Relaxed structures: Ni3ZnAl2

In Ni3ZnAl2, every Zn atom was replaced by Cd or Hg. Each began in the structure of Ni3ZnAl2, and the atoms and the lattice relaxed within its symmetry.

Ni3ZnAl2 (P4/mmm), relaxed in PBEsol (GPAW):
{"group": "P4/mmm", "cell": {"a": 2.858, "c": 8.58}, "sites": [["Al", "2h", 0.5, 0.5, 0.1682], ["Ni", "1a", 0, 0, 0], ["Ni", "2g", 0, 0, 0.3305], ["Zn", "1d", 0.5, 0.5, 0.5]]}

Ni3ZnAl2 (P4/mmm), relaxed in SG4 (VASP):
{"group": "P4/mmm", "cell": {"a": 2.856, "c": 8.591}, "sites": [["Al", "2h", 0.5, 0.5, 0.1679], ["Ni", "1a", 0, 0, 0], ["Ni", "2g", 0, 0, 0.3296], ["Zn", "1d", 0.5, 0.5, 0.5]]}

Ni3CdAl2 (P4/mmm), relaxed in PBEsol (GPAW):
{"group": "P4/mmm", "cell": {"a": 2.879, "c": 9.155}, "sites": [["Al", "2h", 0.5, 0.5, 0.1569], ["Cd", "1d", 0.5, 0.5, 0.5], ["Ni", "1a", 0, 0, 0], ["Ni", "2g", 0, 0, 0.3019]]}

Ni3CdAl2 (P4/mmm), relaxed in SG4 (VASP):
{"group": "P4/mmm", "cell": {"a": 2.879, "c": 9.175}, "sites": [["Al", "2h", 0.5, 0.5, 0.1562], ["Cd", "1d", 0.5, 0.5, 0.5], ["Ni", "1a", 0, 0, 0], ["Ni", "2g", 0, 0, 0.3005]]}

Ni3HgAl2 (P4/mmm), relaxed in PBEsol (GPAW):
{"group": "P4/mmm", "cell": {"a": 2.904, "c": 9.128}, "sites": [["Al", "2h", 0.5, 0.5, 0.1556], ["Hg", "1d", 0.5, 0.5, 0.5], ["Ni", "1a", 0, 0, 0], ["Ni", "2g", 0, 0, 0.2991]]}

Ni3HgAl2 (P4/mmm), relaxed in SG4 (VASP):
{"group": "P4/mmm", "cell": {"a": 2.903, "c": 9.121}, "sites": [["Al", "2h", 0.5, 0.5, 0.1555], ["Hg", "1d", 0.5, 0.5, 0.5], ["Ni", "1a", 0, 0, 0], ["Ni", "2g", 0, 0, 0.2993]]}

Ni3HgAl2 (P4/mmm), held on the lattice of Ni3ZnAl2, relaxed in r2SCAN (VASP):
{"group": "P4/mmm", "cell": {"a": 2.85, "c": 8.626}, "sites": [["Al", "2h", 0.5, 0.5, 0.1563], ["Hg", "1d", 0.5, 0.5, 0.5], ["Ni", "1a", 0, 0, 0], ["Ni", "2g", 0, 0, 0.3002]]}

Ni3HgAl2 (P4/mmm), held on the lattice of Ni3ZnAl2, relaxed in PBEsol (GPAW):
{"group": "P4/mmm", "cell": {"a": 2.858, "c": 8.579}, "sites": [["Al", "2h", 0.5, 0.5, 0.1574], ["Hg", "1d", 0.5, 0.5, 0.5], ["Ni", "1a", 0, 0, 0], ["Ni", "2g", 0, 0, 0.3023]]}

Ni3HgAl2 (P4/mmm), held on the lattice of Ni3ZnAl2, relaxed in SG4 (VASP):
{"group": "P4/mmm", "cell": {"a": 2.856, "c": 8.591}, "sites": [["Al", "2h", 0.5, 0.5, 0.1573], ["Hg", "1d", 0.5, 0.5, 0.5], ["Ni", "1a", 0, 0, 0], ["Ni", "2g", 0, 0, 0.302]]}
